Relaxed structures: BeO

In BeO, a fraction x of the O atoms was replaced by Te. Every composition used one cell of 12 atoms with 6 of these sites, and the atoms and the lattice relaxed.

Be6TeO5 (P31m), unstable to distortion according to a learned potential, relaxed in PBEsol (VASP):
{"group": "P31m", "cell": {"a": 5.171, "c": 4.65}, "sites": [["Be", "1a", 0, 0, 0.125], ["Be", "2b", "1/3", "2/3", 0.9889], ["Be", "3c", 0, 0.4344, 0.4696], ["O", "2b", "1/3", "2/3", 0.6126], ["O", "3c", 0, 0.3956, 0.1212], ["Te", "1a", 0, 0, 0.6316]]}

Be6TeO5 (P31m), unstable to distortion according to a learned potential, relaxed in LDA (GPAW):
{"group": "P31m", "cell": {"a": 5.127, "c": 4.626}, "sites": [["Be", "1a", 0, 0, 0.1238], ["Be", "2b", "1/3", "2/3", 0.9884], ["Be", "3c", 0, 0.4317, 0.4702], ["O", "2b", "1/3", "2/3", 0.6131], ["O", "3c", 0, 0.3921, 0.121], ["Te", "1a", 0, 0, 0.6318]]}

Be2TeO (Cm), relaxed in PBEsol (VASP):
{"group": "Cm", "cell": {"a": 6.153, "b": 10.698, "c": 6.092, "beta": 102.23}, "sites": [["Be", "2a", 0.2718, 0, 0.477], ["Be", "2a", 0.4147, 0.5, 0.1959], ["Be", "4b", 0.0751, 0.359, 0.0145], ["Be", "4b", 0.3652, 0.3678, 0.4509], ["O", "2a", 0.0109, 0, 0.4775], ["O", "4b", 0.2909, 0.3694, 0.1813], ["Te", "2a", 0.2716, 0, 0.0562], ["Te", "4b", 0.0343, 0.3316, 0.616]]}

Be2TeO (Cm), relaxed in LDA (GPAW):
{"group": "Cm", "cell": {"a": 6.102, "b": 10.563, "c": 6.04, "beta": 102.3}, "sites": [["Be", "2a", 0.2733, 0, 0.4759], ["Be", "2a", 0.4151, 0.5, 0.1947], ["Be", "4b", 0.0724, 0.3568, 0.0142], ["Be", "4b", 0.366, 0.3671, 0.4522], ["O", "2a", 0.0118, 0, 0.4776], ["O", "4b", 0.2905, 0.3681, 0.1812], ["Te", "2a", 0.2709, 0, 0.0557], ["Te", "4b", 0.0355, 0.3315, 0.6164]]}

Be6Te5O (P31m), relaxed in PBEsol (VASP):
{"group": "P31m", "cell": {"a": 6.516, "c": 6.124}, "sites": [["Be", "1a", 0, 0, 0.3986], ["Be", "2b", "1/3", "2/3", 0.5128], ["Be", "3c", 0, 0.752, 0.0243], ["O", "1a", 0, 0, 0.1182], ["Te", "2b", "1/3", "2/3", 0.1228], ["Te", "3c", 0, 0.6897, 0.6237]]}

Be6Te5O (P31m), relaxed in LDA (GPAW):
{"group": "P31m", "cell": {"a": 6.453, "c": 6.072}, "sites": [["Be", "1a", 0, 0, 0.6009], ["Be", "2b", "1/3", "2/3", 0.4872], ["Be", "3c", 0, 0.2485, 0.9761], ["O", "1a", 0, 0, 0.882], ["Te", "2b", "1/3", "2/3", 0.8769], ["Te", "3c", 0, 0.3104, 0.3762]]}
